Relaxed structures: TaNbAs2

Biaxial strain was applied to TaNbAs2 in the (100) plane. Positive strain is tensile. Indices refer to the conventional cell of the ordered crystal (Imm2). On the tetragonal axes of the simpler crystal in which Nb and Ta aren't told apart, (100) is of the type {100}. The atoms and the rest of the lattice relaxed, so that the only stress is the imposed one.

TaNbAs2 (Imm2), relaxed in LAK (VASP):
{"group": "Imm2", "cell": {"a": 3.482, "b": 3.494, "c": 11.882}, "sites": [["As", "2a", 0, 0, 0.8319], ["As", "2b", 0, 0.5, 0.0836], ["Nb", "2b", 0, 0.5, 0.5001], ["Ta", "2a", 0, 0, 0.2497]]}

TaNbAs2 (Imm2), +0.8% biaxial strain in the (100) plane, relaxed in r2SCAN (VASP):
{"group": "Imm2", "cell": {"a": 3.418, "b": 3.486, "c": 11.847}, "sites": [["As", "2a", 0, 0, 0.0832], ["As", "2b", 0, 0.5, 0.8323], ["Nb", "2a", 0, 0, 0.5004], ["Ta", "2b", 0, 0.5, 0.2493]]}

TaNbAs2 (Imm2), +0.8% biaxial strain in the (100) plane, relaxed in PBEsol (VASP):
{"group": "Imm2", "cell": {"a": 3.4, "b": 3.473, "c": 11.694}, "sites": [["As", "2a", 0, 0, 0.0827], ["As", "2b", 0, 0.5, 0.8322], ["Nb", "2a", 0, 0, 0.5008], ["Ta", "2b", 0, 0.5, 0.2495]]}

TaNbAs2 (Imm2), +0.8% biaxial strain in the (100) plane, relaxed in LAK (VASP):
{"group": "Imm2", "cell": {"a": 3.457, "b": 3.521, "c": 11.976}, "sites": [["As", "2a", 0, 0, 0.084], ["As", "2b", 0, 0.5, 0.8318], ["Nb", "2a", 0, 0, 0.5003], ["Ta", "2b", 0, 0.5, 0.2492]]}

TaNbAs2 (Imm2), +1.6% biaxial strain in the (100) plane, relaxed in r2SCAN (VASP):
{"group": "Imm2", "cell": {"a": 3.394, "b": 3.513, "c": 11.941}, "sites": [["As", "2a", 0, 0, 0.0836], ["As", "2b", 0, 0.5, 0.8323], ["Nb", "2a", 0, 0, 0.5007], ["Ta", "2b", 0, 0.5, 0.2487]]}

TaNbAs2 (Imm2), +1.6% biaxial strain in the (100) plane, relaxed in PBEsol (VASP):
{"group": "Imm2", "cell": {"a": 3.377, "b": 3.5, "c": 11.787}, "sites": [["As", "2a", 0, 0, 0.0831], ["As", "2b", 0, 0.5, 0.8322], ["Nb", "2a", 0, 0, 0.501], ["Ta", "2b", 0, 0.5, 0.2489]]}

TaNbAs2 (Imm2), +1.6% biaxial strain in the (100) plane, relaxed in LAK (VASP):
{"group": "Imm2", "cell": {"a": 3.433, "b": 3.549, "c": 12.072}, "sites": [["As", "2a", 0, 0, 0.8317], ["As", "2b", 0, 0.5, 0.0843], ["Nb", "2b", 0, 0.5, 0.5006], ["Ta", "2a", 0, 0, 0.2486]]}

TaNbAs2 (Imm2), +2.4% biaxial strain in the (100) plane, relaxed in r2SCAN (VASP):
{"group": "Imm2", "cell": {"a": 3.372, "b": 3.541, "c": 12.035}, "sites": [["As", "2a", 0, 0, 0.8323], ["As", "2b", 0, 0.5, 0.0839], ["Nb", "2b", 0, 0.5, 0.5009], ["Ta", "2a", 0, 0, 0.2481]]}

TaNbAs2 (Imm2), +2.4% biaxial strain in the (100) plane, relaxed in PBEsol (VASP):
{"group": "Imm2", "cell": {"a": 3.351, "b": 3.528, "c": 11.88}, "sites": [["As", "2a", 0, 0, 0.0835], ["As", "2b", 0, 0.5, 0.8322], ["Nb", "2a", 0, 0, 0.5012], ["Ta", "2b", 0, 0.5, 0.2483]]}

TaNbAs2 (Imm2), +2.4% biaxial strain in the (100) plane, relaxed in LAK (VASP):
{"group": "Imm2", "cell": {"a": 3.411, "b": 3.577, "c": 12.167}, "sites": [["As", "2a", 0, 0, 0.8317], ["As", "2b", 0, 0.5, 0.0846], ["Nb", "2b", 0, 0.5, 0.501], ["Ta", "2a", 0, 0, 0.248]]}

TaNbAs2 (Imm2), +2.4% biaxial strain in the (100) plane, other dimensions held, relaxed in r2SCAN (VASP):
{"group": "Imm2", "cell": {"a": 3.441, "b": 3.541, "c": 12.035}, "sites": [["As", "2a", 0, 0, 0.0836], ["As", "2b", 0, 0.5, 0.8322], ["Nb", "2a", 0, 0, 0.5006], ["Ta", "2b", 0, 0.5, 0.2488]]}

TaNbAs2 (Imm2), +2.4% biaxial strain in the (100) plane, other dimensions held, relaxed in PBEsol (VASP):
{"group": "Imm2", "cell": {"a": 3.426, "b": 3.528, "c": 11.88}, "sites": [["As", "2a", 0, 0, 0.0831], ["As", "2b", 0, 0.5, 0.8321], ["Nb", "2a", 0, 0, 0.5009], ["Ta", "2b", 0, 0.5, 0.2491]]}

TaNbAs2 (Imm2), +2.4% biaxial strain in the (100) plane, other dimensions held, relaxed in LAK (VASP):
{"group": "Imm2", "cell": {"a": 3.482, "b": 3.577, "c": 12.167}, "sites": [["As", "2a", 0, 0, 0.8316], ["As", "2b", 0, 0.5, 0.0843], ["Nb", "2b", 0, 0.5, 0.5007], ["Ta", "2a", 0, 0, 0.2487]]}
